Relaxed structures: Zn2SnGeO6

One point defect at a time was put into Zn2SnGeO6: Zn-on-Ge antisite; Sn vacancy; Zn-on-Sn antisite. The perfect cell has 40 atoms. Its lattice was held, and the atoms relaxed.

A neutral Zn-on-Ge antisite in Zn2SnGeO6 (R3), 40-atom cell, spin-polarized, relaxed in PBE (VASP):
{"group": "R3", "cell": {"a": 10.445, "c": 13.77}, "sites": [["Ge", "9b", 0.0003, 0.4995, 0.5005], ["O", "9b", 0.0014, 0.8195, 0.7648], ["O", "9b", 0.0167, 0.3477, 0.4348], ["O", "9b", 0.0215, 0.8382, 0.4303], ["O", "9b", 0.0242, 0.1855, 0.9269], ["O", "9b", 0.0244, 0.6852, 0.923], ["O", "9b", 0.1525, 0.0046, 0.5998], ["O", "9b", 0.1621, 0.4754, 0.9268], ["O", "9b", 0.1654, 0.1458, 0.0975], ["Sn", "3a", 0, 0, 0.9961], ["Sn", "9b", 0.0017, 0.5016, 0.9965], ["Zn", "3a", 0, 0, 0.2142], ["Zn", "3a", 0, 0, 0.4937], ["Zn", "3a", 0, 0, 0.7068], ["Zn", "9b", 0.002, 0.5007, 0.2128], ["Zn", "9b", 0.0023, 0.5018, 0.7198]]}

A neutral Sn vacancy in Zn2SnGeO6 (R3), 40-atom cell, spin-polarized, relaxed in PBE (VASP):
{"group": "R3", "cell": {"a": 10.445, "c": 13.77}, "sites": [["Ge", "3a", 0, 0, 0.5004], ["Ge", "9b", 0.0016, 0.4993, 0.4994], ["O", "9b", 0.0134, 0.3457, 0.4267], ["O", "9b", 0.0138, 0.8452, 0.4351], ["O", "9b", 0.0246, 0.6887, 0.9333], ["O", "9b", 0.0293, 0.2058, 0.9235], ["O", "9b", 0.1495, 0.0086, 0.5949], ["O", "9b", 0.1528, 0.6719, 0.4356], ["O", "9b", 0.1644, 0.4872, 0.9204], ["O", "9b", 0.1748, 0.149, 0.1032], ["Sn", "9b", 0.0056, 0.5034, 0.9991], ["Zn", "3a", 0, 0, 0.1826], ["Zn", "3a", 0, 0, 0.7205], ["Zn", "9b", 0.0235, 0.5133, 0.7129], ["Zn", "9b", 0.1655, 0.832, 0.5527]]}

A neutral Zn-on-Sn antisite in Zn2SnGeO6 (R3), 40-atom cell, spin-polarized, relaxed in PBE (VASP):
{"group": "R3", "cell": {"a": 10.445, "c": 13.77}, "sites": [["Ge", "3a", 0, 0, 0.4997], ["Ge", "9b", 0.0027, 0.5004, 0.5013], ["O", "9b", 0.0142, 0.8473, 0.4325], ["O", "9b", 0.0184, 0.3488, 0.4306], ["O", "9b", 0.0237, 0.6855, 0.9291], ["O", "9b", 0.0289, 0.192, 0.9266], ["O", "9b", 0.1496, 0.0087, 0.5934], ["O", "9b", 0.1507, 0.6691, 0.4331], ["O", "9b", 0.163, 0.4814, 0.9232], ["O", "9b", 0.1696, 0.1459, 0.1005], ["Sn", "9b", 0.0032, 0.5022, 0.9988], ["Zn", "3a", 0, 0, 0.1938], ["Zn", "3a", 0, 0, 0.718], ["Zn", "3a", 0, 0, 0.98], ["Zn", "9b", 0.011, 0.5062, 0.7186], ["Zn", "9b", 0.1658, 0.334, 0.5524]]}
